Relaxed structures: SnGeO4

In SnGeO4, one Ge atom in 4 was replaced by Al, Ga or Sb. All runs used one cell of 24 atoms, in which the atoms and the lattice relaxed.

Al substituting for Ge in SnGeO4 (Pc), 1 in 4, spin-polarized, relaxed in r2SCAN:
24
Lattice="-5.1897 0.0356 5.0568 5.3034 -0.0846 5.1747 -0.0885 7.6944 -0.0337" pbc="T T T"
Al -0.12 0.967 0.589
O -0.572 0.476 2.172
O -0.838 5.244 2.484
O 2.274 3.117 2.722
O 1.576 6.544 2.806
Ge -0.156 6.766 3.008
Sn 2.65 2.658 4.588
Sn -2.62 2.79 4.687
O -0.576 7.063 4.689
O -0.758 2.332 5.031
O 4.461 2.288 5.098
O 1.701 1.073 5.195
O 2.237 4.423 5.34
O -2.902 4.619 5.311
Ge 0.007 0.849 5.528
O -3.55 1.238 5.482
O -0.346 0.55 7.22
Sn 2.598 4.791 7.213
Sn -2.685 5.018 7.211
O -0.822 5.363 7.702
O 1.749 6.471 7.688
O 2.256 3.026 7.992
Ge 0.082 6.808 8.046
O -0.04 7.188 9.75

Al substituting for Ge in SnGeO4 (Pc), 1 in 4, spin-polarized, relaxed in PBEsol:
24
Lattice="-5.1186 0.0027 5.0824 5.3503 -0.0191 5.3237 -0.0155 7.797 -0.011" pbc="T T T"
Al -0.039 0.897 0.433
O -0.332 0.51 2.11
O -0.734 5.381 2.517
O -2.916 3.211 2.895
O 2.329 3.188 2.949
O 1.73 6.601 2.974
Ge -0.01 6.885 3.053
O -0.502 7.249 4.705
Sn 2.667 2.742 4.827
Sn -2.534 2.843 4.778
O -0.646 2.42 5.124
O 4.523 2.33 5.21
O 1.771 1.099 5.379
O -3.432 1.225 5.382
O -2.844 4.644 5.481
Ge 0.043 0.883 5.607
O 2.359 4.535 5.572
O -0.36 0.537 7.285
Sn -2.498 5.014 7.372
Sn 2.734 4.964 7.441
O -0.602 5.4 7.688
O 1.874 6.646 7.929
Ge 0.149 6.908 8.175
O -0.138 7.256 9.856
